Relaxed structures: NiCo3Si8

Biaxial strain was applied to NiCo3Si8 in the (010) plane. Positive strain is tensile. The atoms and the rest of the lattice relaxed, so that the only stress is the imposed one.

NiCo3Si8 (Cmmm), -1.6% biaxial strain in the (010) plane, relaxed in PBE (VASP):
{"group": "Cmmm", "cell": {"a": 7.463, "b": 10.968, "c": 3.735}, "sites": [["Co", "2d", 0, 0, 0.5], ["Co", "4e", 0.25, 0.25, 0], ["Ni", "2c", 0, 0.5, 0.5], ["Si", "4i", 0, 0.1243, 0], ["Si", "4i", 0, 0.372, 0], ["Si", "8q", 0.2467, 0.1264, 0.5]]}

NiCo3Si8 (Cmmm), -0.8% biaxial strain in the (010) plane, relaxed in PBE (VASP):
{"group": "Cmmm", "cell": {"a": 7.523, "b": 10.856, "c": 3.766}, "sites": [["Co", "2d", 0, 0, 0.5], ["Co", "4e", 0.25, 0.25, 0], ["Ni", "2c", 0, 0.5, 0.5], ["Si", "4i", 0, 0.1243, 0], ["Si", "4i", 0, 0.3721, 0], ["Si", "8q", 0.2466, 0.1263, 0.5]]}

NiCo3Si8 (Cmmm), +0.8% biaxial strain in the (010) plane, relaxed in PBE (VASP):
{"group": "Cmmm", "cell": {"a": 7.645, "b": 10.644, "c": 3.826}, "sites": [["Co", "2d", 0, 0, 0.5], ["Co", "4e", 0.25, 0.25, 0], ["Ni", "2c", 0, 0.5, 0.5], ["Si", "4i", 0, 0.1243, 0], ["Si", "4i", 0, 0.3724, 0], ["Si", "8q", 0.2463, 0.1262, 0.5]]}

NiCo3Si8 (Cmmm), +1.6% biaxial strain in the (010) plane, relaxed in PBE (VASP):
{"group": "Cmmm", "cell": {"a": 7.705, "b": 10.549, "c": 3.857}, "sites": [["Co", "2d", 0, 0, 0.5], ["Co", "4e", 0.25, 0.25, 0], ["Ni", "2c", 0, 0.5, 0.5], ["Si", "4i", 0, 0.1243, 0], ["Si", "4i", 0, 0.3725, 0], ["Si", "8q", 0.2462, 0.1261, 0.5]]}

NiCo3Si8 (Cmmm), +1.6% biaxial strain in the (010) plane, other dimensions held, relaxed in PBE (VASP):
{"group": "Cmmm", "cell": {"a": 7.705, "b": 10.747, "c": 3.857}, "sites": [["Co", "2d", 0, 0, 0.5], ["Co", "4e", 0.25, 0.25, 0], ["Ni", "2c", 0, 0.5, 0.5], ["Si", "4i", 0, 0.1243, 0], ["Si", "4i", 0, 0.3722, 0], ["Si", "8q", 0.2462, 0.1263, 0.5]]}
